Orthorhombic Mg2CdHgS2Se2 from first principles

This crystal was built from Cd3HgS2Se2 (Pmm2; itself made from CdS by substitution) by replacing 66.7% of the Cd by Mg in an ordered pattern.

Method
We optimised the atoms and lattice with plane-wave HSE06 in our DFT code, keeping the symmetry. For comparison we relaxed it with r2SCAN (our DFT code) and the machine-learned potential PET-OMAD-S.

Computing times, on virtual CPUs of a shared AMD EPYC server
Method | k-points | One run
HSE06 (our DFT code) | 7×3×5 | 51 s on 4 CPUs
r2SCAN (our DFT code) | 7×3×5 | 70 s on 1 CPU
mBEEF (VASP) | 7×3×5 | not given
PET-OMAD-S | n/a | under 1 s on 1 CPU
One run is the wall time to compute the 8-atom cell from scratch, at fixed geometry with those k-points, plus any analysis of its bands, orbitals and charges, which differs between methods.

Spin-orbit coupling is left out of the properties listed below, though the crystal holds Hg. The formation energy's elemental references include the S8 molecule.

Structure
The crystal is orthorhombic (Pmm2). Its primitive cell in POSCAR format:
Mg2CdHgS2Se2
1.0
4.1941 0 0
0 8.4134 0
0 0 5.868
S Se Mg Cd Hg
2 2 2 1 1
Direct
0 0.2517 0.2642
0 0.7483 0.2642
0.5 0 0.7366
0.5 0.5 0.7385
0.5 0.2505 0.4863
0.5 0.7495 0.4863
0 0.5 0.011
0 0 0.013

Properties
Band gap (eV): HSE06 gives 2.02, r2SCAN gives 1.55
Formation energy (eV/atom): HSE06 gives −1.000, r2SCAN gives −1.030, PET-OMAD-S gives −0.846
Volume per atom (Å³): HSE06 gives 25.88, r2SCAN gives 25.85, PET-OMAD-S gives 25.41
Bulk modulus (GPa): PET-OMAD-S gives 52
Harmonic-mean electron mass (m_e): r2SCAN gives 0.179
Shear modulus (GPa): PET-OMAD-S gives 15

In HSE06 the gap is direct. Local-orbital PBEsol in the program GPAW disagrees on the band gap, giving 0.99 eV. All-electron PBEsol in the program FLEUR disagrees on the band gap, giving 1.02 eV.

Stability
At 0 K, HSE06 finds no imaginary vibration at the zone centre.